Computed properties of Na2Sb2SeS3 (R-3m)

Na2Sb2SeS3 was derived from InSbSe2 (R-3m) by replacing In by Na, then replacing 75% of the Se by S in an ordered pattern, then rearranging the S and Se atoms into a pattern of space group R-3m.

Method
We optimised the atoms and lattice with plane-wave HSE06 in VASP, keeping the symmetry. We then ran G0W0@r2SCAN (VASP) on the result. For comparison we relaxed it with r2SCAN (VASP).

Computing times, on virtual CPUs of a shared Intel Xeon server
Method | k-points | One run
HSE06 (VASP) | 2×2×2 | 8.1 min on 2 CPUs
r2SCAN (VASP) | 4×4×4 | 4.8 min on 2 CPUs
MS-B86bl (VASP) | 4×4×4 | 7.1 min on 1 CPU
HSE12 (VASP) | 2×2×2 | 3.6 min on 4 CPUs
G0W0@r2SCAN (VASP) | 2×2×2 | 41 min on 16 CPUs
evGW0@r2SCAN (VASP) | 2×2×2 | 13 min on 16 CPUs
One run is the wall time to compute the 16-atom cell from scratch, at fixed geometry with those k-points, plus any analysis of its bands, orbitals and charges, which differs between methods. Semilocal runs correct the energies, forces and stresses of HSE06 (VASP) for a coarse k-mesh, and a single run's time leaves them out.

The G0W0@r2SCAN k-mesh misses a band edge, which was reached by a step of 0.28 eV along the r2SCAN bands. Spin-orbit coupling is left out of the properties listed below, though the crystal holds Sb. The formation energy's elemental references include the S8 molecule. The HSE06 k-mesh is coarse, which can put its gap about 0.05 eV off. A review of the runs doubts the band gap and formation energy, as the cell's symmetry or starting geometry may have kept it from a lower structure.

Structure
data_Na2Sb2SeS3
_symmetry_space_group_name_H-M 'R-3m'
_symmetry_Int_Tables_number 166
_cell_length_a 7.969
_cell_length_b 7.969
_cell_length_c 20.481
_cell_angle_alpha 90
_cell_angle_beta 90
_cell_angle_gamma 120
loop_
_atom_site_label
_atom_site_fract_x
_atom_site_fract_y
_atom_site_fract_z
S1 0.1661 0.3322 0.0918
Se1 0 0 0.2479
Na1 0 0.5 0
Na2 0 0 0
Sb1 0 0 0.5
Sb2 0 0.5 0.5

Stability
At 0 K, the machine-learned potential PET-OMAD-S finds a vibration that is very soft or unstable. In HSE06 another ordering, of space group C2/m, lies 12 meV/atom lower.

Properties
Property | Method and value
Band gap (eV) | HSE06 gives 1.41, G0W0@r2SCAN gives 1.55, r2SCAN gives 1.13
Formation energy (eV/atom) | HSE06 gives −0.645, r2SCAN gives −0.742
Volume per atom (Å³) | HSE06 gives 23.46, r2SCAN gives 23.49
Harmonic-mean electron mass (m_e) | r2SCAN gives 0.244

In HSE06 the gap is indirect; the conduction edge is mainly Sb p. The self-consistent evGW0@r2SCAN in the program VASP gives a band gap of 1.52 eV.